Crystal record: Hf3ZrS7Se (P3m1)

The starting structure is that of HfS2 (P-3m1), with 1/4 of the Hf replaced by Zr and 1/8 of the S replaced by Se in one ordered arrangement.

The geometry is from r2SCAN+D3(BJ) (VASP, 450 eV cutoff) under symmetry constraints. Single-point runs followed with the hybrid HSE06+D3(BJ) (VASP). Values from rev-vdW-DF2 (VASP) follow a separate relaxation.

Computing times, on virtual CPUs of a shared Intel Xeon server
Method | k-points | One run
r2SCAN+D3(BJ) (VASP) | 10×10×2 | not given
rev-vdW-DF2 (VASP) | 10×10×2 | not given
TASK (GPAW) | 10×10×2 | 4.6 min on 4 CPUs
TASK (GPAW, second run) | 10×10×2 | 7.9 min on 4 CPUs
B3PW91 (VASP) | 5×5×1 | not given
HSE06+D3(BJ) (VASP) | 5×5×1 | not given
One run is the wall time to compute the 12-atom cell from scratch, at fixed geometry with those k-points, plus any analysis of its bands, orbitals and charges, which differs between methods.

The formation energy's elemental references include the S8 molecule. Optical values are for the mean permittivity over polarisations, from direct transitions, broadened by 0.1 eV or more, and lack excitons, local fields and phonons. They have a k-mesh of their own (14×14×4), which can leave them a few per cent off. For HSE06+D3(BJ) they come from the transitions of r2SCAN+D3(BJ), all moved by the difference between the direct gaps, which can jump by a few tenths of an eV where that gap changes its k-point or its bands. The onset of absorption is not the band gap. In tests on known crystals, it was typically 23% too low in PBEsol and 8% too low in r2SCAN, but 9% too high with the hybrid HSE06.

The crystal is trigonal (P3m1). Its primitive cell in extended XYZ format, in Å:
12
Lattice="3.647 0 0 -1.8235 3.1584 0 0 0 23.6016" pbc="T T T"
S 0 0 4.38
S 1.824 1.053 1.405
S 1.824 1.053 7.284
S 0 0 16.317
S 1.824 1.053 13.318
S 0 0 22.165
S 1.824 1.053 19.159
Se 0 0 10.305
Zr 0 2.106 5.832
Hf 0 2.106 23.586
Hf 0 2.106 11.921
Hf 0 2.106 17.739

Band gap (eV): r2SCAN+D3(BJ) gives 0.79, HSE06+D3(BJ) gives 1.21, rev-vdW-DF2 gives 0.36
Formation energy (eV/atom): r2SCAN+D3(BJ) gives −1.846, rev-vdW-DF2 gives −1.677
Volume per atom (Å³): r2SCAN+D3(BJ) gives 22.66, rev-vdW-DF2 gives 22.40
Onset of strong absorption (10 per μm), in eV: r2SCAN+D3(BJ) gives 2.08, HSE06+D3(BJ) gives 2.55, rev-vdW-DF2 gives 1.66

In r2SCAN+D3(BJ) the gap is indirect; the valence edge is mainly Se p and S p; the conduction edge is mainly Zr d. The hybrid B3PW91 in the program VASP disagrees on the band gap, giving 1.62 eV.

At 0 K, the machine-learned potential PET-OMat-S+D3(BJ) finds no imaginary vibration in a supercell of 48 atoms.